Relaxed structures: Hf3ZrO8

In Hf3ZrO8, one Hf atom in 12 (site 2 of 2) was replaced by Sc, Nb or In. All runs used one cell of 48 atoms, in which the atoms and the lattice relaxed.

Sc substituting for Hf (site 2 of 2) in Hf3ZrO8 (I-42m), 1 in 12, relaxed in r2SCAN:
{"group": "I-4m2", "cell": {"a": 7.165, "c": 20.815}, "sites": [["Hf", "2a", 0, 0, 0], ["Hf", "2b", 0, 0, 0.5], ["Hf", "2c", 0, 0.5, 0.25], ["Hf", "16j", 0.2483, 0.2512, 0.8746], ["O", "8i", 0, 0.2444, 0.6739], ["O", "8i", 0, 0.2478, 0.0499], ["O", "8i", 0, 0.2488, 0.5492], ["O", "8i", 0, 0.2489, 0.8014], ["O", "8i", 0, 0.2504, 0.4238], ["O", "8i", 0, 0.2514, 0.2992], ["O", "8i", 0, 0.2515, 0.925], ["O", "8i", 0, 0.2534, 0.1742], ["Sc", "2d", 0, 0.5, 0.75], ["Zr", "4e", 0, 0, 0.2494], ["Zr", "4f", 0, 0.5, 0.0009]]}

Sc substituting for Hf (site 2 of 2) in Hf3ZrO8 (I-42m), 1 in 12, relaxed in PBEsol:
{"group": "I-4m2", "cell": {"a": 7.139, "c": 20.668}, "sites": [["Hf", "2a", 0, 0, 0], ["Hf", "2b", 0, 0, 0.5], ["Hf", "2c", 0, 0.5, 0.25], ["Hf", "16j", 0.2483, 0.2513, 0.8746], ["O", "8i", 0, 0.2444, 0.675], ["O", "8i", 0, 0.2483, 0.0508], ["O", "8i", 0, 0.2493, 0.8022], ["O", "8i", 0, 0.2494, 0.5502], ["O", "8i", 0, 0.2499, 0.4249], ["O", "8i", 0, 0.251, 0.9261], ["O", "8i", 0, 0.2513, 0.3002], ["O", "8i", 0, 0.2528, 0.1752], ["Sc", "2d", 0, 0.5, 0.75], ["Zr", "4e", 0, 0, 0.2493], ["Zr", "4f", 0, 0.5, 0.0009]]}

Nb substituting for Hf (site 2 of 2) in Hf3ZrO8 (I-42m), 1 in 12, spin-polarized, relaxed in r2SCAN:
{"group": "I-4m2", "cell": {"a": 7.165, "c": 20.812}, "sites": [["Hf", "2a", 0, 0, 0], ["Hf", "2b", 0, 0, 0.5], ["Hf", "2c", 0, 0.5, 0.25], ["Hf", "16j", 0.2494, 0.2497, 0.6251], ["Nb", "2d", 0, 0.5, 0.75], ["O", "8i", 0, 0.2374, 0.6739], ["O", "8i", 0, 0.2389, 0.1741], ["O", "8i", 0, 0.2484, 0.5495], ["O", "8i", 0, 0.2485, 0.0492], ["O", "8i", 0, 0.2513, 0.9236], ["O", "8i", 0, 0.2513, 0.4242], ["O", "8i", 0, 0.2568, 0.2998], ["O", "8i", 0, 0.2584, 0.7984], ["Zr", "4e", 0, 0, 0.2509], ["Zr", "4f", 0, 0.5, 0.5001]]}

Nb substituting for Hf (site 2 of 2) in Hf3ZrO8 (I-42m), 1 in 12, spin-polarized, relaxed in PBEsol:
{"group": "I-4m2", "cell": {"a": 7.141, "c": 20.635}, "sites": [["Hf", "2a", 0, 0, 0], ["Hf", "2b", 0, 0, 0.5], ["Hf", "2c", 0, 0.5, 0.25], ["Hf", "16j", 0.2493, 0.2498, 0.6251], ["Nb", "2d", 0, 0.5, 0.75], ["O", "8i", 0, 0.2386, 0.1752], ["O", "8i", 0, 0.2389, 0.6754], ["O", "8i", 0, 0.2494, 0.4253], ["O", "8i", 0, 0.2494, 0.9247], ["O", "8i", 0, 0.2495, 0.5507], ["O", "8i", 0, 0.2497, 0.0503], ["O", "8i", 0, 0.2567, 0.3009], ["O", "8i", 0, 0.2588, 0.7994], ["Zr", "4e", 0, 0, 0.2506], ["Zr", "4f", 0, 0.5, 0.5001]]}

In substituting for Hf (site 2 of 2) in Hf3ZrO8 (I-42m), 1 in 12, relaxed in r2SCAN:
{"group": "I-4m2", "cell": {"a": 7.185, "c": 20.877}, "sites": [["Hf", "2a", 0, 0, 0], ["Hf", "2b", 0, 0, 0.5], ["Hf", "2c", 0, 0.5, 0.25], ["Hf", "16j", 0.2489, 0.2502, 0.8751], ["In", "2d", 0, 0.5, 0.75], ["O", "8i", 0, 0.2371, 0.6719], ["O", "8i", 0, 0.2476, 0.0493], ["O", "8i", 0, 0.2477, 0.8017], ["O", "8i", 0, 0.2488, 0.5483], ["O", "8i", 0, 0.2515, 0.4235], ["O", "8i", 0, 0.2515, 0.9247], ["O", "8i", 0, 0.2526, 0.2984], ["O", "8i", 0, 0.2528, 0.1733], ["Zr", "4e", 0, 0, 0.2501], ["Zr", "4f", 0, 0.5, 0.0007]]}

In substituting for Hf (site 2 of 2) in Hf3ZrO8 (I-42m), 1 in 12, relaxed in PBEsol:
{"group": "I-4m2", "cell": {"a": 7.163, "c": 20.726}, "sites": [["Hf", "2a", 0, 0, 0], ["Hf", "2b", 0, 0, 0.5], ["Hf", "2c", 0, 0.5, 0.25], ["Hf", "16j", 0.249, 0.2501, 0.8751], ["In", "2d", 0, 0.5, 0.75], ["O", "8i", 0, 0.2351, 0.6727], ["O", "8i", 0, 0.2481, 0.0501], ["O", "8i", 0, 0.2483, 0.8025], ["O", "8i", 0, 0.2493, 0.5491], ["O", "8i", 0, 0.251, 0.9257], ["O", "8i", 0, 0.2511, 0.1742], ["O", "8i", 0, 0.2512, 0.4246], ["O", "8i", 0, 0.2532, 0.2993], ["Zr", "4e", 0, 0, 0.2502], ["Zr", "4f", 0, 0.5, 0.0007]]}
